Relaxed structures: Ba2AgO6I

In Ba2AgO6I, one I atom in 4 was replaced by Cl, Br or Te. All runs used one cell of 40 atoms, in which the atoms and the lattice relaxed.

Ba2AgO6I (Fm-3m), relaxed in PBEsol (VASP):
{"group": "Fm-3m", "cell": {"a": 8.417}, "sites": [["Ag", "4b", 0, 0, 0.5], ["Ba", "8c", 0.25, 0.25, 0.25], ["I", "4a", 0, 0, 0], ["O", "24e", 0, 0, 0.2276]]}

Cl substituting for I in Ba2AgO6I (Fm-3m), 1 in 4, relaxed in PBEsol (VASP):
{"group": "Pm-3m", "cell": {"a": 8.336}, "sites": [["Ag", "1b", 0.5, 0.5, 0.5], ["Ag", "3d", 0, 0, 0.5], ["Ba", "8g", 0.2441, 0.2441, 0.2441], ["Cl", "1a", 0, 0, 0], ["I", "3c", 0, 0.5, 0.5], ["O", "6e", 0, 0, 0.2104], ["O", "6f", 0.2278, 0.5, 0.5], ["O", "12h", 0, 0.2696, 0.5]]}

Br substituting for I in Ba2AgO6I (Fm-3m), 1 in 4, relaxed in PBEsol (VASP):
{"group": "Pm-3m", "cell": {"a": 8.365}, "sites": [["Ag", "1b", 0.5, 0.5, 0.5], ["Ag", "3d", 0, 0, 0.5], ["Ba", "8g", 0.2462, 0.2462, 0.2462], ["Br", "1a", 0, 0, 0], ["I", "3c", 0, 0.5, 0.5], ["O", "6e", 0, 0, 0.2241], ["O", "6f", 0.2276, 0.5, 0.5], ["O", "12h", 0, 0.2708, 0.5]]}

Te substituting for I in Ba2AgO6I (Fm-3m), 1 in 4, spin-polarized, relaxed in PBEsol (VASP):
{"group": "Pm-3m", "cell": {"a": 8.39}, "sites": [["Ag", "1b", 0.5, 0.5, 0.5], ["Ag", "3d", 0, 0, 0.5], ["Ba", "8g", 0.2476, 0.2476, 0.2476], ["I", "3c", 0, 0.5, 0.5], ["O", "6e", 0, 0, 0.2329], ["O", "6f", 0.2283, 0.5, 0.5], ["O", "12h", 0, 0.272, 0.5], ["Te", "1a", 0, 0, 0]]}
